Computed properties of Pt3Pd2Ni2 (R3m)

Pt3Pd2Ni2 was modelled from Co3Pd2Ni2 (R3m; itself made from Co by substitution) by replacing Co by Pt.

The DFT code relaxed the cell in PBE, with the DFT code's soft PAW datasets, plane waves to 420 eV, Gaussian smearing of 0.1 eV. That geometry also served for r2SCAN. A copy was also relaxed with the machine-learned potential MACE-MPA-0.

Computing times, on virtual CPUs of a shared Intel Xeon (Granite Rapids) server
Method | k-points | One run
PBE | 16×16×16 | 3.6 min on 16 CPUs
r2SCAN | 16×16×16 | 2.1 min on 16 CPUs
MACE-MPA-0 | n/a | under 1 s on 1 CPU
One run is the wall time to compute the 7-atom cell from scratch, at fixed geometry with those k-points, plus any analysis of its bands, orbitals and charges, which differs between methods.

The density of states is a broadened average over interpolated bands, and can be 20% or more from the value at the Fermi level itself. Bulk Pt3Pd2Ni2 was computed with parallel spins. At its relaxed geometry under PBE, one antiparallel start ends about 65 meV per magnetic atom higher, and no other order was tried.

Trigonal, R3m (No. 160, hexagonal axes), with a = 2.750 Å, c = 46.220 Å
Pt 3a (0, 0, 0.9978), 3a (0, 0, 0.4340), 3a (0, 0, 0.7158)
Ni 3a (0, 0, 0.5692), 3a (0, 0, 0.1454)
Pd 3a (0, 0, 0.2805), 3a (0, 0, 0.8573)

Property | PBE | MACE-MPA-0 | r2SCAN
Formation energy (eV/atom) | 0.017 | 0.017 | n/a
Spin moment per atom (μB) | 0.38 | n/a | 0.39
Volume per atom (Å³) | 14.41 | 14.48 | n/a
Bulk modulus (GPa) | n/a | 206 | n/a
Density of states at E_F (states/eV per atom) | 1.61 | n/a | 0.81

It has no band gap in PBE, and the states at the Fermi level are mainly Ni d, Pt d and Pd d.

At 0 K, MACE-MPA-0 finds no imaginary vibration in a supercell of 28 atoms.